Relaxed structures: C6H14Cl2N2O2Zn

Hydrostatic pressure was applied to C6H14Cl2N2O2Zn. The atoms and the lattice relaxed at each pressure.

C6H14Cl2N2O2Zn (P-1), relaxed in rVV10:
{"group": "P-1", "cell": {"a": 6.998, "b": 8.591, "c": 10.57, "alpha": 89.13, "beta": 72.74, "gamma": 68.86}, "sites": [["C", "2i", 0.1668, 0.9757, 0.2241], ["C", "2i", 0.1862, 0.1248, 0.2823], ["C", "2i", 0.1887, 0.6041, 0.4395], ["C", "2i", 0.3068, 0.5019, 0.3073], ["C", "2i", 0.3416, 0.8714, 0.1044], ["C", "2i", 0.4642, 0.6136, 0.7184], ["Cl", "2i", 0.0498, 0.2717, 0.9993], ["Cl", "2i", 0.3779, 0.2188, 0.6236], ["H", "2i", 0.016, 0.6679, 0.4539], ["H", "2i", 0.0384, 0.236, 0.2966], ["H", "2i", 0.208, 0.1011, 0.3806], ["H", "2i", 0.2108, 0.5215, 0.5188], ["H", "2i", 0.222, 0.4165, 0.0562], ["H", "2i", 0.2567, 0.6989, 0.4496], ["H", "2i", 0.2686, 0.0091, 0.5909], ["H", "2i", 0.3171, 0.7607, 0.0738], ["H", "2i", 0.3238, 0.1498, 0.2173], ["H", "2i", 0.3503, 0.9496, 0.0211], ["H", "2i", 0.3647, 0.5366, 0.7301], ["H", "2i", 0.4017, 0.7, 0.8087], ["H", "2i", 0.4473, 0.6831, 0.6318], ["H", "2i", 0.4974, 0.8314, 0.1238], ["N", "2i", 0.003, 0.9328, 0.2745], ["N", "2i", 0.2049, 0.5219, 0.2201], ["O", "2i", 0.1544, 0.9615, 0.6119], ["O", "2i", 0.3295, 0.4257, 0.0963], ["Zn", "2i", 0.057, 0.2687, 0.7854]]}

C6H14Cl2N2O2Zn (P-1), at 3 GPa, relaxed in rVV10:
{"group": "P-1", "cell": {"a": 6.835, "b": 8.078, "c": 9.994, "alpha": 85.92, "beta": 71.15, "gamma": 69.16}, "sites": [["C", "2i", 0.1699, 0.6122, 0.4523], ["C", "2i", 0.1768, 0.9706, 0.2206], ["C", "2i", 0.2093, 0.1156, 0.2847], ["C", "2i", 0.2985, 0.5087, 0.3154], ["C", "2i", 0.3536, 0.859, 0.0974], ["C", "2i", 0.4617, 0.5966, 0.7185], ["Cl", "2i", 0.0398, 0.2683, 0.0156], ["Cl", "2i", 0.4, 0.2157, 0.6173], ["H", "2i", 0.0071, 0.3326, 0.5332], ["H", "2i", 0.0744, 0.241, 0.2878], ["H", "2i", 0.198, 0.5258, 0.5393], ["H", "2i", 0.2056, 0.0861, 0.3941], ["H", "2i", 0.2274, 0.7214, 0.4586], ["H", "2i", 0.2291, 0.4015, 0.0555], ["H", "2i", 0.2892, 0.9927, 0.5928], ["H", "2i", 0.3165, 0.7504, 0.0651], ["H", "2i", 0.3651, 0.5333, 0.8013], ["H", "2i", 0.3668, 0.1296, 0.2243], ["H", "2i", 0.3777, 0.9435, 0.0071], ["H", "2i", 0.4097, 0.6079, 0.6251], ["H", "2i", 0.421, 0.7293, 0.7633], ["H", "2i", 0.4908, 0.1941, 0.878], ["N", "2i", 0.0037, 0.0627, 0.7306], ["N", "2i", 0.1952, 0.518, 0.2253], ["O", "2i", 0.1641, 0.9494, 0.6151], ["O", "2i", 0.3329, 0.4245, 0.096], ["Zn", "2i", 0.0717, 0.2697, 0.7867]]}

C6H14Cl2N2O2Zn (P-1), at 3 GPa, relaxed in r2SCAN+D3(BJ):
{"group": "P-1", "cell": {"a": 6.804, "b": 8.046, "c": 9.947, "alpha": 85.81, "beta": 71.06, "gamma": 68.93}, "sites": [["C", "2i", 0.1665, 0.6138, 0.4523], ["C", "2i", 0.1752, 0.9695, 0.2195], ["C", "2i", 0.2068, 0.1155, 0.2818], ["C", "2i", 0.2955, 0.5099, 0.3158], ["C", "2i", 0.352, 0.8569, 0.0969], ["C", "2i", 0.4644, 0.5946, 0.7185], ["Cl", "2i", 0.044, 0.2684, 0.0111], ["Cl", "2i", 0.3983, 0.2148, 0.6172], ["H", "2i", 0.0102, 0.3302, 0.5337], ["H", "2i", 0.0689, 0.2394, 0.2868], ["H", "2i", 0.1935, 0.5276, 0.5393], ["H", "2i", 0.207, 0.0857, 0.3903], ["H", "2i", 0.2246, 0.7219, 0.4585], ["H", "2i", 0.2274, 0.4045, 0.0567], ["H", "2i", 0.2873, 0.9928, 0.5926], ["H", "2i", 0.3143, 0.7488, 0.0652], ["H", "2i", 0.3619, 0.1315, 0.2195], ["H", "2i", 0.3697, 0.5316, 0.8025], ["H", "2i", 0.3772, 0.9407, 0.0066], ["H", "2i", 0.4117, 0.6043, 0.6258], ["H", "2i", 0.4235, 0.7275, 0.7621], ["H", "2i", 0.4928, 0.1965, 0.8783], ["N", "2i", 0.0045, 0.0637, 0.7303], ["N", "2i", 0.1924, 0.5189, 0.2261], ["O", "2i", 0.1622, 0.9511, 0.6158], ["O", "2i", 0.3294, 0.4262, 0.0982], ["Zn", "2i", 0.0711, 0.2687, 0.7847]]}

C6H14Cl2N2O2Zn (P-1), at 6 GPa, relaxed in rVV10:
{"group": "P-1", "cell": {"a": 6.684, "b": 7.871, "c": 9.644, "alpha": 84.8, "beta": 70.73, "gamma": 70.23}, "sites": [["C", "2i", 0.1598, 0.618, 0.4594], ["C", "2i", 0.1886, 0.9682, 0.2186], ["C", "2i", 0.2258, 0.1122, 0.2861], ["C", "2i", 0.2934, 0.5134, 0.3201], ["C", "2i", 0.3648, 0.8557, 0.0923], ["C", "2i", 0.4628, 0.5852, 0.7162], ["Cl", "2i", 0.0262, 0.2676, 0.0265], ["Cl", "2i", 0.4062, 0.2143, 0.6125], ["H", "2i", 0.0189, 0.3312, 0.5277], ["H", "2i", 0.0948, 0.2406, 0.2857], ["H", "2i", 0.1861, 0.5326, 0.5522], ["H", "2i", 0.213, 0.0803, 0.4007], ["H", "2i", 0.2152, 0.7329, 0.4634], ["H", "2i", 0.2269, 0.3982, 0.0537], ["H", "2i", 0.2941, 0.9868, 0.5974], ["H", "2i", 0.3297, 0.7387, 0.0672], ["H", "2i", 0.3693, 0.5146, 0.8031], ["H", "2i", 0.3779, 0.9396, 0.9946], ["H", "2i", 0.39, 0.1249, 0.2274], ["H", "2i", 0.4083, 0.5962, 0.6205], ["H", "2i", 0.4184, 0.7198, 0.7627], ["H", "2i", 0.4731, 0.1875, 0.8884], ["N", "2i", 0.0004, 0.0612, 0.7346], ["N", "2i", 0.1894, 0.5176, 0.2273], ["O", "2i", 0.1644, 0.9427, 0.6209], ["O", "2i", 0.3311, 0.4274, 0.0942], ["Zn", "2i", 0.0758, 0.2698, 0.7885]]}

C6H14Cl2N2O2Zn (P-1), at 6 GPa, relaxed in r2SCAN+D3(BJ):
{"group": "P-1", "cell": {"a": 6.657, "b": 7.826, "c": 9.592, "alpha": 84.65, "beta": 70.62, "gamma": 69.98}, "sites": [["C", "2i", 0.1583, 0.6185, 0.4591], ["C", "2i", 0.1866, 0.9672, 0.2183], ["C", "2i", 0.2226, 0.1123, 0.2844], ["C", "2i", 0.292, 0.5138, 0.32], ["C", "2i", 0.3632, 0.8536, 0.0928], ["C", "2i", 0.4639, 0.584, 0.717], ["Cl", "2i", 0.0313, 0.2676, 0.022], ["Cl", "2i", 0.4046, 0.2136, 0.6126], ["H", "2i", 0.0202, 0.3299, 0.5284], ["H", "2i", 0.089, 0.2396, 0.2852], ["H", "2i", 0.1838, 0.5328, 0.5519], ["H", "2i", 0.2125, 0.08, 0.3985], ["H", "2i", 0.2142, 0.7327, 0.4632], ["H", "2i", 0.2263, 0.3991, 0.055], ["H", "2i", 0.2929, 0.9866, 0.5971], ["H", "2i", 0.3261, 0.7387, 0.0664], ["H", "2i", 0.3728, 0.513, 0.8048], ["H", "2i", 0.3805, 0.9382, 0.9957], ["H", "2i", 0.3849, 0.1267, 0.2242], ["H", "2i", 0.4087, 0.5934, 0.6219], ["H", "2i", 0.4185, 0.7191, 0.7627], ["H", "2i", 0.4761, 0.1927, 0.8861], ["N", "2i", 0.0017, 0.0621, 0.7339], ["N", "2i", 0.1881, 0.5175, 0.2278], ["O", "2i", 0.1633, 0.9443, 0.621], ["O", "2i", 0.3287, 0.4281, 0.0958], ["Zn", "2i", 0.0745, 0.2697, 0.7862]]}
